Relaxed structures: NbRhNi4

In NbRhNi4, a fraction x of the Ni atoms was replaced by Co. Every composition used one cell of 6 atoms with 4 of these sites, and the atoms and the lattice relaxed.

NbRhNi4 (F-43m), relaxed in LDA (VASP):
{"group": "F-43m", "cell": {"a": 6.517}, "sites": [["Nb", "4a", 0, 0, 0], ["Ni", "16e", 0.1244, 0.1244, 0.6244], ["Rh", "4c", 0.25, 0.25, 0.25]]}

NbRhNi4 (F-43m), relaxed in r2SCAN+rVV10 (our DFT code):
{"group": "F-43m", "cell": {"a": 6.578}, "sites": [["Nb", "4a", 0, 0, 0], ["Ni", "16e", 0.1244, 0.1244, 0.6244], ["Rh", "4c", 0.25, 0.25, 0.25]]}

NbRhNi4 (F-43m), relaxed in HISS (our DFT code):
{"group": "F-43m", "cell": {"a": 6.552}, "sites": [["Nb", "4a", 0, 0, 0], ["Ni", "16e", 0.1245, 0.1245, 0.6245], ["Rh", "4c", 0.25, 0.25, 0.25]]}

NbRhNi4 (F-43m), relaxed in HSE06 (our DFT code):
{"group": "F-43m", "cell": {"a": 6.58}, "sites": [["Nb", "4a", 0, 0, 0], ["Ni", "16e", 0.1245, 0.1245, 0.6245], ["Rh", "4c", 0.25, 0.25, 0.25]]}

NbRhCoNi3 (R3m), spin-polarized, not the ground state, relaxed in PBEsol (our DFT code):
{"group": "R3m", "cell": {"a": 4.641, "c": 11.43}, "sites": [["Co", "3a", 0, 0, 0.6239], ["Nb", "3a", 0, 0, 0.9994], ["Ni", "9b", 0.0011, 0.5006, 0.1256], ["Rh", "3a", 0, 0, 0.2498]]}

NbRhCo2Ni2 (Imm2), spin-polarized, relaxed in PBEsol (our DFT code):
{"group": "Imm2", "cell": {"a": 4.603, "b": 4.668, "c": 6.64}, "sites": [["Co", "4c", 0.2496, 0, 0.3754], ["Nb", "2a", 0, 0, 0.9999], ["Ni", "4d", 0, 0.2491, 0.6232], ["Rh", "2b", 0, 0.5, 0.2529]]}

NbRhCo2Ni2 (Imm2), spin-polarized, relaxed in LDA (VASP) (doubtful):
{"group": "Imm2", "cell": {"a": 4.587, "b": 4.594, "c": 6.542}, "sites": [["Co", "4c", 0.2479, 0, 0.6252], ["Nb", "2a", 0, 0, 0.9982], ["Ni", "4d", 0, 0.249, 0.377], ["Rh", "2b", 0, 0.5, 0.7476]]}

NbRhCo2Ni2 (Imm2), spin-polarized, relaxed in r2SCAN+rVV10 (our DFT code):
{"group": "Imm2", "cell": {"a": 4.597, "b": 4.721, "c": 6.685}, "sites": [["Co", "4c", 0.2499, 0.5, 0.8777], ["Nb", "2a", 0, 0, 0.9987], ["Ni", "4d", 0, 0.2491, 0.6229], ["Rh", "2b", 0, 0.5, 0.2501]]}

NbRhCo2Ni2 (Imm2), spin-polarized, relaxed in HISS (our DFT code) (doubtful):
{"group": "Imm2", "cell": {"a": 4.779, "b": 4.863, "c": 6.616}, "sites": [["Co", "4c", 0.2485, 0, 0.3797], ["Nb", "2a", 0, 0, 0.9897], ["Ni", "4d", 0, 0.2507, 0.6269], ["Rh", "2b", 0, 0.5, 0.2471]]}

NbRhCo2Ni2 (Imm2), spin-polarized, relaxed in HSE06 (our DFT code) (doubtful):
{"group": "Imm2", "cell": {"a": 4.634, "b": 4.836, "c": 6.725}, "sites": [["Co", "4c", 0.2457, 0.5, 0.8795], ["Nb", "2a", 0, 0, 0.995], ["Ni", "4d", 0, 0.2471, 0.6221], ["Rh", "2b", 0, 0.5, 0.2518]]}

NbRhCo3Ni (R3m), spin-polarized, relaxed in PBEsol (our DFT code):
{"group": "R3m", "cell": {"a": 4.634, "c": 11.551}, "sites": [["Co", "9b", 0.0008, 0.5004, 0.1248], ["Nb", "3a", 0, 0, 0.9998], ["Ni", "3a", 0, 0, 0.6236], ["Rh", "3a", 0, 0, 0.2521]]}

NbRhCo4 (F-43m), spin-polarized, relaxed in LDA (VASP) (doubtful):
{"group": "F-43m", "cell": {"a": 6.506}, "sites": [["Co", "16e", 0.1241, 0.1241, 0.6241], ["Nb", "4a", 0, 0, 0], ["Rh", "4c", 0.25, 0.25, 0.25]]}

NbRhCo4 (F-43m), spin-polarized, relaxed in r2SCAN+rVV10 (our DFT code):
{"group": "F-43m", "cell": {"a": 6.652}, "sites": [["Co", "16e", 0.1249, 0.1249, 0.6249], ["Nb", "4a", 0, 0, 0], ["Rh", "4c", 0.25, 0.25, 0.25]]}

NbRhCo4 (F-43m), spin-polarized, relaxed in HISS (our DFT code):
{"group": "F-43m", "cell": {"a": 6.809}, "sites": [["Co", "16e", 0.1276, 0.1276, 0.6276], ["Nb", "4a", 0, 0, 0], ["Rh", "4c", 0.25, 0.25, 0.25]]}
